Crystal record: Fe2Ta4S5Se5 (Cm)

The starting structure is that of Ta2NiSe5 (Cmcm), with half of the Se replaced by S and Ni replaced by Fe in one ordered arrangement.

Structure relaxed by PBE+D3(BJ) in the program VASP. Also run on that structure: r2SCAN+rVV10 (VASP).

Computing times, on virtual CPUs of a shared server
Method | k-points | One run
PBE+D3(BJ) (VASP) | 10×10×2 | 5.1 min on 16 CPUs
r2SCAN+rVV10 (VASP) | 10×10×2 | 37 min on 16 CPUs
One run is the wall time to compute the 16-atom cell from scratch, at fixed geometry with those k-points, plus any analysis of its bands, orbitals and charges, which differs between methods.

The density of states is a broadened average over interpolated bands, and can be 20% or more from the value at the Fermi level itself. The formation energy's elemental references include the S8 molecule. The spins were started parallel.

Property | PBE+D3(BJ) | r2SCAN+rVV10
Formation energy (eV/atom) | −0.844 | n/a
Spin moment per atom (μB) | 0.10 | 0.20
Volume per atom (Å³) | 19.87 | n/a
Density of states within 0.4 eV of E_F (states/eV per atom) | 0.38 | 0.34

It has no band gap in PBE+D3(BJ), and the states at the Fermi level are mainly Fe d and Ta d.

data_Fe2Ta4S5Se5
_symmetry_space_group_name_H-M 'Cm'
_symmetry_Int_Tables_number 8
_cell_length_a 12.526
_cell_length_b 3.304
_cell_length_c 15.368
_cell_angle_alpha 90
_cell_angle_beta 90.82
_cell_angle_gamma 90
loop_
_atom_site_label
_atom_site_fract_x
_atom_site_fract_y
_atom_site_fract_z
S1 0.5881 0 0.1346
S2 0.4104 0 0.643
S3 0.1529 0 0.9535
S4 0.3198 0 0.2509
S5 0.6769 0 0.7528
Fe1 0.7021 0 0.2469
Fe2 0.2949 0 0.7519
Se1 0.5674 0 0.3529
Se2 0.4308 0 0.8594
Se3 0.131 0 0.5462
Se4 0.8716 0 0.0504
Se5 0.8585 0 0.4551
Ta1 0.2252 0 0.1073
Ta2 0.2176 0 0.3883
Ta3 0.7797 0 0.8936
Ta4 0.7733 0 0.613